Relaxed structures: Mg2Cd2SeTe3

In Mg2Cd2SeTe3, every Mg atom was replaced by Zn, Hg or Pb. Each began in the structure of Mg2Cd2SeTe3, and the atoms and the lattice relaxed within its symmetry.

Mg2Cd2SeTe3 (Amm2), relaxed in r2SCAN (VASP):
{"group": "Amm2", "cell": {"a": 4.523, "b": 9.061, "c": 12.735}, "sites": [["Cd", "4d", 0, 0.2406, 0.2545], ["Mg", "2b", 0.5, 0, 0.0023], ["Mg", "2b", 0.5, 0, 0.4869], ["Se", "2a", 0, 0, 0.38], ["Te", "2a", 0, 0, 0.8784], ["Te", "4e", 0.5, 0.2465, 0.6217]]}

Mg2Cd2SeTe3 (Amm2), relaxed in SOGGA (VASP):
{"group": "Amm2", "cell": {"a": 4.491, "b": 8.968, "c": 12.609}, "sites": [["Cd", "4d", 0, 0.2411, 0.2544], ["Mg", "2b", 0.5, 0, 0.0033], ["Mg", "2b", 0.5, 0, 0.4856], ["Se", "2a", 0, 0, 0.3779], ["Te", "2a", 0, 0, 0.8779], ["Te", "4e", 0.5, 0.245, 0.6233]]}

Cd2Hg2SeTe3 (Amm2), relaxed in PBEsol (VASP):
{"group": "Amm2", "cell": {"a": 4.538, "b": 9.088, "c": 12.777}, "sites": [["Cd", "4d", 0, 0.2365, 0.2545], ["Hg", "2b", 0.5, 0, 0.4955], ["Hg", "2b", 0.5, 0, 0.9974], ["Se", "2a", 0, 0, 0.3769], ["Te", "2a", 0, 0, 0.8701], ["Te", "4e", 0.5, 0.249, 0.1255]]}

Cd2Pb2SeTe3 (Amm2), unstable to distortion according to a learned potential, relaxed in PBEsol (VASP):
{"group": "Amm2", "cell": {"a": 4.776, "b": 9.214, "c": 13.896}, "sites": [["Cd", "4d", 0, 0.2405, 0.2526], ["Pb", "2b", 0.5, 0, 0.0022], ["Pb", "2b", 0.5, 0, 0.4856], ["Se", "2a", 0, 0, 0.3591], ["Te", "2a", 0, 0, 0.8613], ["Te", "4e", 0.5, 0.2405, 0.6433]]}

Cd2Pb2SeTe3 (Amm2), unstable to distortion according to a learned potential, relaxed in SOGGA (VASP):
{"group": "Amm2", "cell": {"a": 4.758, "b": 9.161, "c": 13.867}, "sites": [["Cd", "4d", 0, 0.2406, 0.2525], ["Pb", "2b", 0.5, 0, 0.0026], ["Pb", "2b", 0.5, 0, 0.485], ["Se", "2a", 0, 0, 0.3588], ["Te", "2a", 0, 0, 0.8616], ["Te", "4e", 0.5, 0.2396, 0.6435]]}
